Relaxed structures: Mn5Co3

One point defect at a time was put into Mn5Co3: Co-on-Mn antisite (site 3 of 3); Co vacancy (next to 2 Co and 10 Mn); Mn-on-Co antisite (next to 2 Co and 10 Mn). The perfect cell has 32 atoms. Its lattice was held, and the atoms relaxed.

A neutral Co-on-Mn antisite (site 3 of 3) in Mn5Co3 (Cmmm), 32-atom cell, spin-polarized, relaxed in PBEsol (doubtful):
{"group": "Fmm2", "cell": {"a": 6.895, "b": 13.753, "c": 13.863}, "sites": [["Co", "4a", 0, 0, 0.1257], ["Co", "8b", 0.25, 0.25, 0.2501], ["Co", "8c", 0, 0.1244, 0.0013], ["Co", "8c", 0, 0.1245, 0.7498], ["Co", "8c", 0, 0.1251, 0.4999], ["Co", "8c", 0, 0.1251, 0.25], ["Co", "8d", 0.2496, 0, 0.9998], ["Mn", "4a", 0, 0, 0.3778], ["Mn", "4a", 0, 0, 0.6228], ["Mn", "4a", 0, 0, 0.877], ["Mn", "8b", 0.25, 0.25, 0.0003], ["Mn", "8c", 0, 0.2487, 0.6266], ["Mn", "8c", 0, 0.2497, 0.8739], ["Mn", "8d", 0.2465, 0, 0.2479], ["Mn", "16e", 0.2494, 0.1251, 0.1245], ["Mn", "16e", 0.2496, 0.1248, 0.8749]]}

A neutral Co vacancy (next to 2 Co and 10 Mn) in Mn5Co3 (Cmmm), 32-atom cell, spin-polarized, relaxed in PBEsol (doubtful):
{"group": "Fmm2", "cell": {"a": 6.895, "b": 13.863, "c": 13.753}, "sites": [["Co", "4a", 0, 0, 0.1244], ["Co", "4a", 0, 0, 0.3769], ["Co", "4a", 0, 0, 0.6229], ["Co", "8b", 0.25, 0.25, 0.2499], ["Co", "8c", 0, 0.2483, 0.3737], ["Co", "8c", 0, 0.2493, 0.1258], ["Co", "8d", 0.2476, 0, 0.9991], ["Mn", "8b", 0.25, 0.25, 0.0001], ["Mn", "8c", 0, 0.1223, 0.999], ["Mn", "8c", 0, 0.1235, 0.5], ["Mn", "8c", 0, 0.1255, 0.2499], ["Mn", "8c", 0, 0.1266, 0.7501], ["Mn", "8d", 0.2431, 0, 0.7523], ["Mn", "16e", 0.2454, 0.1229, 0.8752], ["Mn", "16e", 0.2491, 0.1253, 0.1246]]}

A neutral Mn-on-Co antisite (next to 2 Co and 10 Mn) in Mn5Co3 (Cmmm), 32-atom cell, spin-polarized, relaxed in PBEsol (doubtful):
{"group": "Fmm2", "cell": {"a": 6.895, "b": 13.863, "c": 13.753}, "sites": [["Co", "4a", 0, 0, 0.1228], ["Co", "4a", 0, 0, 0.3763], ["Co", "4a", 0, 0, 0.6247], ["Co", "8b", 0.25, 0.25, 0.25], ["Co", "8c", 0, 0.249, 0.8736], ["Co", "8c", 0, 0.2496, 0.6267], ["Co", "8d", 0.2493, 0, 0.5001], ["Mn", "4a", 0, 0, 0.8783], ["Mn", "8b", 0.25, 0.25, 0.0002], ["Mn", "8c", 0, 0.1238, 0.5003], ["Mn", "8c", 0, 0.1246, 0.0011], ["Mn", "8c", 0, 0.1252, 0.7505], ["Mn", "8c", 0, 0.1264, 0.2492], ["Mn", "8d", 0.2466, 0, 0.2483], ["Mn", "16e", 0.2496, 0.1252, 0.6251], ["Mn", "16e", 0.2499, 0.1249, 0.8744]]}
